Crystal record: Hf5ZrSe3 (R3)

Hf5ZrSe3 was modelled from Zr2S (P-3m1) by replacing 83.3% of the Zr by Hf in an ordered pattern, then replacing S by Se.

Method
We optimised the atoms and lattice with plane-wave r2SCAN in our DFT code, keeping the symmetry. For comparison we relaxed it with the hybrid HSE06 (our DFT code) and PBEsol (our DFT code).

Computing times, on virtual CPUs of a shared AMD EPYC server
Method | k-points | One run
r2SCAN (our DFT code) | 7×7×7 | 3.2 min on 1 CPU
PBEsol (our DFT code) | 7×7×7 | 96 s on 1 CPU
SCAN (VASP) | 7×7×7 | not given
MS-B86bl (VASP) | 7×7×7 | not given
HISS (our DFT code) | 7×7×7 | 82 s on 16 CPUs
HSE06 (our DFT code) | 7×7×7 | 77 s on 16 CPUs
One run is the wall time to compute the 9-atom cell from scratch, at fixed geometry with those k-points, plus any analysis of its bands, orbitals and charges, which differs between methods.

HSE06 tends to make a metal's bands too wide and its moments too large, so a GGA is often nearer to measurement. The density of states is a broadened average over interpolated bands, and can be 20% or more from the value at the Fermi level itself.

Structure
The crystal is trigonal (R3). Its primitive cell in JSON:
{"lattice_angstrom": [[-5.2303, 3.0197, 0.0], [-5.2303, -3.0197, 0.0], [3.4869, 0.0, 6.0236]], "species": ["Se", "Se", "Se", "Hf", "Hf", "Hf", "Hf", "Hf", "Zr"], "fractional": [[0.0001, 0.0027, 0.0006], [0.336, 0.3311, 0.0006], [0.6645, 0.6668, 0.0006], [0.4355, 0.7707, 0.3104], [0.7709, 0.1022, 0.3104], [0.104, 0.4376, 0.3104], [0.2294, 0.896, 0.6881], [0.5626, 0.2292, 0.6877], [0.897, 0.5637, 0.6911]]}

Properties
Formation energy (eV/atom): r2SCAN gives −0.884, HSE06 gives −0.902, PBEsol gives −0.806
Volume per atom (Å³): r2SCAN gives 21.14, HSE06 gives 21.07, PBEsol gives 20.51
Bulk modulus (GPa): r2SCAN gives 120, PBEsol gives 124
Density of states at E_F (states/eV per atom): r2SCAN gives 0.32, HSE06 gives 0.25, PBEsol gives 0.32

It has no band gap in r2SCAN, and the states at the Fermi level are mainly Hf d. It has none in HISS or HSE06 either.

Stability
At 0 K, PBEsol finds no imaginary vibration at the zone centre.